Computed properties of Sc5Pt4Mg (P4/mmm)

Sc5Pt4Mg was derived from Sc5Pt4Zn (P4/mmm) by replacing Zn by Mg.

VASP relaxed the cell in r2SCAN, with PBE PAW potentials (Mg, Sc_sv, Pt), a 520 eV cutoff, Gaussian smearing of 0.1 eV. A copy was also relaxed with PBEsol (VASP) and the machine-learned potential MACE-MPA-0.

Computing times, on virtual CPUs of a shared Intel Xeon server
Method | k-points | One run
r2SCAN (VASP) | 10×10×2 | 3.9 min on 8 CPUs
PBEsol (VASP) | 10×10×2 | 4.9 min on 1 CPU
MACE-MPA-0 | n/a | under 1 s on 1 CPU
One run is the wall time to compute the 10-atom cell from scratch, at fixed geometry with those k-points, plus any analysis of its bands, orbitals and charges, which differs between methods.

The density of states is a broadened average over interpolated bands, and can be 20% or more from the value at the Fermi level itself.

Property | r2SCAN | PBEsol | MACE-MPA-0
Formation energy (eV/atom) | −1.081 | −0.980 | −1.006
Volume per atom (Å³) | 18.61 | 18.14 | 18.88
Bulk modulus (GPa) | n/a | n/a | 85
Density of states at E_F (states/eV per atom) | 0.57 | 0.66 | n/a

It has no band gap in r2SCAN, and the states at the Fermi level are mainly Sc d and Pt d.

At 0 K, MACE-MPA-0 finds no imaginary vibration in a supercell of 40 atoms.

The crystal is tetragonal (P4/mmm). Its primitive cell in extended XYZ format, in Å:
10
Lattice="3.3985 0 0 0 3.3985 0 0 0 16.1162" pbc="T T T"
Sc 0 0 0
Sc 0 0 3.093
Sc 0 0 13.023
Sc 0 0 6.159
Sc 0 0 9.957
Mg 1.699 1.699 8.058
Pt 1.699 1.699 1.543
Pt 1.699 1.699 14.573
Pt 1.699 1.699 4.682
Pt 1.699 1.699 11.434